Relaxed structures: In3GaAl3P7

One point defect at a time was put into In3GaAl3P7: In-on-Al antisite (site 1 of 3); In vacancy (site 3 of 3); Li interstitial. The perfect cell has 28 atoms. Its lattice was held, and the atoms relaxed.

In3GaAl3P7 (Imm2), relaxed in r2SCAN:
{"group": "Imm2", "cell": {"a": 3.992, "b": 3.995, "c": 39.68}, "sites": [["Al", "2a", 0, 0, 0.1374], ["Al", "2a", 0, 0, 0.5706], ["Al", "2a", 0, 0, 0.8596], ["Ga", "2a", 0, 0, 0.0039], ["In", "2a", 0, 0, 0.2873], ["In", "2a", 0, 0, 0.4317], ["In", "2a", 0, 0, 0.7096], ["P", "2b", 0, 0.5, 0.0373], ["P", "2b", 0, 0.5, 0.1703], ["P", "2b", 0, 0.5, 0.3266], ["P", "2b", 0, 0.5, 0.4708], ["P", "2b", 0, 0.5, 0.604], ["P", "2b", 0, 0.5, 0.7484], ["P", "2b", 0, 0.5, 0.8924]]}

In3GaAl3P7 (Imm2), relaxed in PBEsol:
{"group": "Imm2", "cell": {"a": 3.983, "b": 3.986, "c": 39.487}, "sites": [["Al", "2a", 0, 0, 0.1375], ["Al", "2a", 0, 0, 0.5706], ["Al", "2a", 0, 0, 0.8595], ["Ga", "2a", 0, 0, 0.0038], ["In", "2a", 0, 0, 0.2873], ["In", "2a", 0, 0, 0.4317], ["In", "2a", 0, 0, 0.7097], ["P", "2b", 0, 0.5, 0.0372], ["P", "2b", 0, 0.5, 0.1705], ["P", "2b", 0, 0.5, 0.3265], ["P", "2b", 0, 0.5, 0.4707], ["P", "2b", 0, 0.5, 0.604], ["P", "2b", 0, 0.5, 0.7485], ["P", "2b", 0, 0.5, 0.8925]]}

In3GaAl3P7 (Imm2), relaxed in r2SCAN+D4:
{"group": "Imm2", "cell": {"a": 3.98, "b": 3.983, "c": 39.548}, "sites": [["Al", "2a", 0, 0, 0.1374], ["Al", "2a", 0, 0, 0.5706], ["Al", "2a", 0, 0, 0.8596], ["Ga", "2a", 0, 0, 0.0039], ["In", "2a", 0, 0, 0.2874], ["In", "2a", 0, 0, 0.4318], ["In", "2a", 0, 0, 0.7096], ["P", "2b", 0, 0.5, 0.0373], ["P", "2b", 0, 0.5, 0.1702], ["P", "2b", 0, 0.5, 0.3267], ["P", "2b", 0, 0.5, 0.4709], ["P", "2b", 0, 0.5, 0.6039], ["P", "2b", 0, 0.5, 0.7484], ["P", "2b", 0, 0.5, 0.8924]]}

A neutral In-on-Al antisite (site 1 of 3) in In3GaAl3P7 (Imm2), 28-atom cell, relaxed in r2SCAN:
28
Lattice="3.9953 3.9925 0 3.9953 -3.9925 0 -1.9976 -1.9962 -19.8399" pbc="T T T"
P 2.02 -3.993 -18.624
P 1.976 0 -18.624
In 0 0 -17.063
In 3.995 0 -17.109
P 0.001 -2.008 -15.541
P 3.994 -1.984 -15.541
Al 1.998 -1.996 -14.25
Al 1.998 1.996 -14.254
P 2.001 -3.995 -12.962
P 1.994 0.002 -12.962
In 0 0 -11.413
In 3.995 0 -11.42
P 0.014 -1.998 -9.887
P 3.981 -1.994 -9.887
In 1.998 1.996 -8.386
In 1.998 -1.996 -8.335
P 1.997 0.025 -6.813
P 5.993 -0.025 -6.813
Al 0 0 -5.525
Al 3.995 0 -5.525
P 3.895 -1.996 -4.225
P 4.096 1.996 -4.225
Al 1.998 -1.996 -2.8
In 1.998 1.996 -2.806
P 1.998 -0.094 -1.384
P 5.993 0.094 -1.384
Ga 0 0 -0.081
Ga 3.995 0 -0.08

A neutral In-on-Al antisite (site 1 of 3) in In3GaAl3P7 (Imm2), 28-atom cell, relaxed in PBEsol:
28
Lattice="3.9865 3.9834 0 3.9865 -3.9834 0 -1.9932 -1.9917 -19.7434" pbc="T T T"
P 2.015 -3.984 -18.53
P 1.971 0 -18.53
In 0 0 -16.978
In 3.986 0 -17.026
P 0.001 -2.005 -15.468
P 3.985 -1.979 -15.468
Al 1.993 -1.992 -14.18
Al 1.993 1.992 -14.184
P 1.997 -3.986 -12.894
P 1.989 0.002 -12.894
In 0 0 -11.356
In 3.986 0 -11.364
P 0.015 -1.994 -9.84
P 3.971 -1.989 -9.84
In 1.993 1.992 -8.351
In 1.993 -1.992 -8.295
P 1.993 0.026 -6.787
P 5.98 -0.026 -6.787
Al 0 0 -5.501
Al 3.986 0 -5.502
P 3.888 -1.992 -4.205
P 4.085 1.992 -4.205
Al 1.993 -1.992 -2.784
In 1.993 1.992 -2.793
P 1.993 -0.09 -1.374
P 5.98 0.09 -1.374
Ga 0 0 -0.077
Ga 3.986 0 -0.077

A neutral In-on-Al antisite (site 1 of 3) in In3GaAl3P7 (Imm2), 28-atom cell, relaxed in r2SCAN+D4:
28
Lattice="3.9825 3.9796 0 3.9825 -3.9796 0 -1.9913 -1.9898 -19.7742" pbc="T T T"
P 2.014 -3.98 -18.564
P 1.969 0 -18.564
In 3.983 0 -17.054
In 0 0 -17.007
P 0.001 -2.002 -15.49
P 3.982 -1.977 -15.49
Al 1.991 -1.99 -14.204
Al 1.991 1.99 -14.208
P 1.995 -3.982 -12.92
P 1.988 0.002 -12.92
In 0 0 -11.376
In 3.983 0 -11.383
P 0.015 -1.992 -9.854
P 3.968 -1.988 -9.854
In 1.991 1.99 -8.358
In 1.991 -1.99 -8.304
P 1.991 0.025 -6.789
P 5.974 -0.025 -6.789
Al 0 0 -5.505
Al 3.983 0 -5.505
P 3.882 -1.99 -4.21
P 4.083 1.99 -4.21
Al 1.991 -1.99 -2.79
In 1.991 1.99 -2.796
P 1.991 -0.094 -1.379
P 5.974 0.094 -1.379
Ga 0 0 -0.081
Ga 3.983 0 -0.081

A neutral In vacancy (site 3 of 3) in In3GaAl3P7 (Imm2), 28-atom cell, relaxed in r2SCAN:
27
Lattice="3.9953 3.9925 0 3.9953 -3.9925 0 -1.9976 -1.9962 -19.8399" pbc="T T T"
P 1.924 -3.996 -18.635
P 2.071 0.003 -18.635
In 0 0 -17.112
P -0.002 -2.086 -15.625
P 3.997 -1.907 -15.625
Al 1.998 -1.996 -14.338
Al 1.998 1.996 -14.335
P 2.008 -3.992 -12.99
P 1.987 0 -12.99
In 0 0 -11.426
In 3.995 0 -11.442
P 3.995 -1.992 -9.874
P 3.995 1.992 -9.874
In 1.998 -1.996 -8.327
In 1.998 1.996 -8.327
P 1.997 0 -6.754
P 5.993 0 -6.754
Al 0 0 -5.443
Al 3.995 0 -5.444
P 3.995 -1.996 -4.109
P 3.995 1.996 -4.109
Al 1.998 -1.996 -2.772
Al 1.998 1.996 -2.772
P 1.998 0.005 -1.455
P 5.992 -0.005 -1.455
Ga 0 0 -0.088
Ga 3.995 0 -0.084

A neutral In vacancy (site 3 of 3) in In3GaAl3P7 (Imm2), 28-atom cell, relaxed in PBEsol:
27
Lattice="3.9865 3.9834 0 3.9865 -3.9834 0 -1.9932 -1.9917 -19.7434" pbc="T T T"
P 1.852 -3.986 -18.471
P 2.135 0.003 -18.471
In 0 0 -17.03
P -0.002 -2.148 -15.626
P 3.989 -1.835 -15.626
Al 1.993 -1.992 -14.325
Al 1.993 1.992 -14.321
P 2.013 -3.984 -12.967
P 1.973 0 -12.967
In 0 0 -11.392
In 3.986 0 -11.43
P 3.986 -1.982 -9.849
P 3.987 1.982 -9.849
In 1.993 -1.992 -8.3
In 1.993 1.992 -8.303
P 1.992 0.001 -6.729
P 5.981 -0.001 -6.729
Al 0 0 -5.407
Al 3.986 0 -5.41
P 3.982 -1.991 -4.066
P 3.99 1.991 -4.066
Al 1.993 -1.992 -2.712
Al 1.993 1.992 -2.73
P 1.993 0.014 -1.394
P 5.98 -0.014 -1.394
Ga 0 0 -0.028
Ga 3.986 0 -0.025

A neutral In vacancy (site 3 of 3) in In3GaAl3P7 (Imm2), 28-atom cell, relaxed in r2SCAN+D4:
27
Lattice="3.9825 3.9796 0 3.9825 -3.9796 0 -1.9913 -1.9898 -19.7742" pbc="T T T"
P 1.891 -3.983 -18.548
P 2.092 0.003 -18.548
In 0 0 -17.059
P -0.002 -2.105 -15.603
P 3.985 -1.874 -15.603
Al 1.991 -1.99 -14.314
Al 1.991 1.99 -14.311
P 2.006 -3.98 -12.965
P 1.976 0 -12.965
In 0 0 -11.396
In 3.983 0 -11.422
P 3.982 -1.983 -9.848
P 3.983 1.983 -9.848
In 1.991 -1.99 -8.301
In 1.991 1.99 -8.302
P 1.99 0.001 -6.729
P 5.975 -0.001 -6.729
Al 0 0 -5.418
Al 3.983 0 -5.419
P 3.981 -1.989 -4.085
P 3.984 1.989 -4.085
Al 1.991 1.99 -2.753
Al 1.991 -1.99 -2.745
P 1.992 0.009 -1.432
P 5.973 -0.009 -1.432
Ga 0 0 -0.067
Ga 3.983 0 -0.063

A neutral Li interstitial in In3GaAl3P7 (Imm2), 28-atom cell, relaxed in r2SCAN:
29
Lattice="3.9953 3.9925 0 3.9953 -3.9925 0 -1.9976 -1.9962 -19.8399" pbc="T T T"
P 1.97 -3.938 -18.747
P 1.968 0.055 -18.747
In 3.967 -3.937 -17.237
In 3.967 0.055 -17.242
P 3.966 -1.96 -15.618
P -0.028 -1.922 -15.618
Al 1.969 -1.941 -14.285
Al 5.964 -1.941 -14.285
Li 3.967 0.055 -14.283
P 1.988 -3.937 -12.951
P 1.95 0.055 -12.951
In 3.967 -3.937 -11.335
In 3.967 0.055 -11.328
P -0.029 -1.939 -9.828
P 3.967 -1.943 -9.828
In 1.969 -1.941 -8.277
In 5.964 -1.941 -8.276
P 1.97 0.055 -6.74
P 5.963 0.056 -6.74
Al 3.967 -3.937 -5.442
Al 3.967 0.055 -5.44
P 3.967 -1.941 -4.131
P 3.966 2.052 -4.131
Al 1.969 -1.941 -2.826
Al 5.964 -1.941 -2.824
P 1.969 0.054 -1.519
P 5.964 0.056 -1.519
Ga 3.967 -3.937 -0.217
Ga 3.967 0.055 -0.217

A neutral Li interstitial in In3GaAl3P7 (Imm2), 28-atom cell, relaxed in PBEsol:
29
Lattice="3.9865 3.9834 0 3.9865 -3.9834 0 -1.9932 -1.9917 -19.7434" pbc="T T T"
P 1.962 -3.928 -18.656
P 1.967 0.055 -18.656
In 3.958 -3.928 -17.16
In 3.958 0.055 -17.151
P 3.958 -1.961 -15.547
P -0.028 -1.912 -15.547
Al 1.965 -1.937 -14.214
Al 5.951 -1.937 -14.214
Li 3.958 0.055 -14.213
P 1.989 -3.928 -12.88
P 1.94 0.055 -12.88
In 3.958 -3.928 -11.271
In 3.958 0.055 -11.28
P -0.029 -1.939 -9.779
P 3.958 -1.934 -9.779
In 1.965 -1.937 -8.238
In 5.951 -1.937 -8.237
P 1.965 0.055 -6.713
P 5.951 0.055 -6.713
Al 3.958 -3.928 -5.417
Al 3.958 0.055 -5.416
P 3.958 -1.937 -4.112
P 3.957 2.047 -4.112
Al 1.965 -1.937 -2.812
Al 5.951 -1.937 -2.81
P 1.965 0.054 -1.507
P 5.951 0.056 -1.507
Ga 3.958 -3.928 -0.218
Ga 3.958 0.055 -0.217

A neutral Li interstitial in In3GaAl3P7 (Imm2), 28-atom cell, relaxed in r2SCAN+D4:
29
Lattice="3.9825 3.9796 0 3.9825 -3.9796 0 -1.9913 -1.9898 -19.7742" pbc="T T T"
P 1.964 -3.925 -18.687
P 1.961 0.055 -18.687
In 3.954 -3.925 -17.181
In 3.954 0.055 -17.185
P 3.954 -1.954 -15.568
P -0.028 -1.915 -15.568
Al 1.963 -1.935 -14.239
Al 5.945 -1.935 -14.239
Li 3.954 0.055 -14.236
P 1.983 -3.924 -12.909
P 1.942 0.055 -12.909
In 3.954 -3.925 -11.298
In 3.954 0.055 -11.293
P -0.029 -1.933 -9.795
P 3.955 -1.936 -9.795
In 1.963 -1.935 -8.248
In 5.945 -1.935 -8.247
P 1.964 0.055 -6.715
P 5.944 0.055 -6.715
Al 3.954 -3.925 -5.422
Al 3.954 0.055 -5.42
P 3.954 -1.935 -4.116
P 3.953 2.045 -4.116
Al 1.963 -1.935 -2.815
Al 5.945 -1.935 -2.813
P 1.963 0.054 -1.513
P 5.945 0.056 -1.513
Ga 3.954 -3.925 -0.217
Ga 3.954 0.055 -0.217
